Relaxed structures: NiCu6Zn

In NiCu6Zn, a fraction x of the Cu atoms was replaced by Ag. Every composition used one cell of 8 atoms with 6 of these sites, and the atoms and the lattice relaxed.

NiCu4Ag2Zn (P4/mmm), relaxed in PBEsol (VASP):
{"group": "P4/mmm", "cell": {"a": 5.28, "c": 3.676}, "sites": [["Ag", "2f", 0, 0.5, 0], ["Cu", "4k", 0.2438, 0.2438, 0.5], ["Ni", "1a", 0, 0, 0], ["Zn", "1c", 0.5, 0.5, 0]]}

NiCu3Ag3Zn (Amm2), relaxed in PBEsol (VASP):
{"group": "Amm2", "cell": {"a": 3.625, "b": 7.733, "c": 7.704}, "sites": [["Ag", "2b", 0.5, 0, 0.7529], ["Ag", "4e", 0.5, 0.2483, 0.0005], ["Cu", "2b", 0.5, 0, 0.2445], ["Cu", "4d", 0, 0.2373, 0.2496], ["Ni", "2a", 0, 0, 0.015], ["Zn", "2a", 0, 0, 0.4873]]}

NiCuAg5Zn (Pmmm), relaxed in PBEsol (VASP):
{"group": "Pmmm", "cell": {"a": 3.78, "b": 5.588, "c": 5.615}, "sites": [["Ag", "1c", 0, 0, 0.5], ["Ag", "4v", 0.5, 0.253, 0.2416], ["Cu", "1e", 0, 0.5, 0], ["Ni", "1a", 0, 0, 0], ["Zn", "1g", 0, 0.5, 0.5]]}

NiAg6Zn (P4/mmm), relaxed in PBEsol (VASP):
{"group": "P4/mmm", "cell": {"a": 5.606, "c": 3.941}, "sites": [["Ag", "2f", 0, 0.5, 0], ["Ag", "4k", 0.2472, 0.2472, 0.5], ["Ni", "1a", 0, 0, 0], ["Zn", "1c", 0.5, 0.5, 0]]}
